Relaxed structures: Au3Ag

One point defect at a time was put into Au3Ag: Ag vacancy; O interstitial; H interstitial. The perfect cell has 36 atoms. Its lattice was held, and the atoms relaxed.

Au3Ag (C2/m), relaxed in PBEsol:
{"group": "C2/m", "cell": {"a": 9.569, "b": 2.86, "c": 5.008, "beta": 99.63}, "sites": [["Ag", "2a", 0, 0, 0], ["Au", "2d", 0, 0.5, 0.5], ["Au", "4i", 0.2499, 0.5, 0.2489]]}

A neutral Ag vacancy in Au3Ag (C2/m), 36-atom cell, relaxed in PBEsol:
{"group": "C2/m", "cell": {"a": 14.965, "b": 8.581, "c": 10.031, "beta": 109.21}, "sites": [["Ag", "4g", 0, 0.326, 0], ["Ag", "4i", 0.1673, 0.5, 0.667], ["Ag", "8j", 0.1668, 0.1661, 0.6682], ["Au", "2c", 0, 0, 0.5], ["Au", "4h", 0, 0.3339, 0.5], ["Au", "4i", 0.0011, 0.5, 0.7529], ["Au", "4i", 0.1633, 0, 0.9185], ["Au", "4i", 0.1654, 0.5, 0.1654], ["Au", "4i", 0.1668, 0, 0.4172], ["Au", "8j", 0.0004, 0.1646, 0.7528], ["Au", "8j", 0.1645, 0.1643, 0.1652], ["Au", "8j", 0.1664, 0.3331, 0.4162], ["Au", "8j", 0.1667, 0.3329, 0.9172]]}

A neutral O interstitial in Au3Ag (C2/m), 36-atom cell, relaxed in PBEsol:
37
Lattice="5.6379 -4.2907 -4.9195 -5.6379 -4.2907 4.9195 -8.7148 0 -4.9667" pbc="T T T"
Au -3.517 -2.901 -7.445
Au 1.383 -4.329 -7.254
Au -6.078 -5.78 -6.189
Au -1.292 -4.329 -6.204
Au -6.078 -2.879 -6.189
Ag -3.761 -7.069 -4.997
Ag -3.898 -4.329 -4.96
Ag -3.761 -1.59 -4.997
Ag -8.638 -0.039 -4.992
Ag 0.892 -2.899 -4.924
Au -6.503 -4.329 -3.751
Au -6.637 -7.053 -3.659
Au -1.687 -5.737 -3.713
Au 3.072 -4.329 -3.707
Au -1.687 -2.922 -3.713
Au -6.637 -1.606 -3.659
Au -4.322 -5.773 -2.5
Au -9.105 -4.329 -2.505
Au 0.492 -4.329 -2.469
Au -4.322 -2.885 -2.5
Au -9.155 -1.467 -2.525
Au 0.435 -1.49 -2.504
Au -11.792 -4.329 -1.525
Au -2.161 -4.329 -1.277
Au -2.117 -7.186 -1.242
Au -6.89 -5.742 -1.224
Au -6.89 -2.916 -1.224
Au -2.117 -1.472 -1.242
Ag 0.009 -5.742 -0.034
Ag -4.736 -4.329 -0.029
Ag 0.009 -2.916 -0.034
Ag -4.745 -1.47 -0.005
O -10.866 -4.329 0.485
Au -2.567 -5.78 1.146
Au -2.567 -2.879 1.146
Au -7.364 -4.329 1.211
Au -5.203 -2.878 2.416

A neutral H interstitial in Au3Ag (C2/m), 36-atom cell, relaxed in PBEsol:
37
Lattice="5.6379 -4.2907 -4.9195 -5.6379 -4.2907 4.9195 -8.7148 0 -4.9667" pbc="T T T"
H -0.446 -4.285 -7.693
Au -3.494 -5.715 -7.407
Au -6.106 -5.706 -6.206
Au -6.106 -2.864 -6.206
Au -1.374 -4.285 -6.05
Ag -8.698 -8.576 -4.955
Ag -3.917 -7.142 -4.94
Ag 0.86 -5.718 -4.915
Ag -3.956 -4.285 -4.922
Ag 0.86 -2.852 -4.915
Ag -3.917 -1.428 -4.94
Au -6.545 -7.07 -3.777
Au -6.545 -1.5 -3.777
Au -1.756 -5.729 -3.669
Au -6.544 -4.285 -3.727
Au 3.046 -4.285 -3.694
Au -1.756 -2.841 -3.669
Au -9.132 -7.145 -2.487
Au 0.442 -7.147 -2.454
Au -4.359 -5.714 -2.461
Au -9.132 -4.285 -2.486
Au 0.422 -4.285 -2.466
Au -4.359 -2.856 -2.461
Au -11.732 -4.285 -1.264
Au -2.156 -7.14 -1.208
Au -6.959 -5.716 -1.236
Au -2.186 -4.285 -1.217
Au -6.959 -2.854 -1.236
Au -2.156 -1.43 -1.208
Ag -0.008 -5.707 -0.001
Ag -4.778 -4.285 -0.002
Ag -0.008 -2.863 -0.001
Au -2.595 -5.712 1.232
Au -7.358 -4.285 1.214
Au -2.595 -2.858 1.232
Au -5.195 -5.713 2.466
Au -9.89 -4.285 2.475
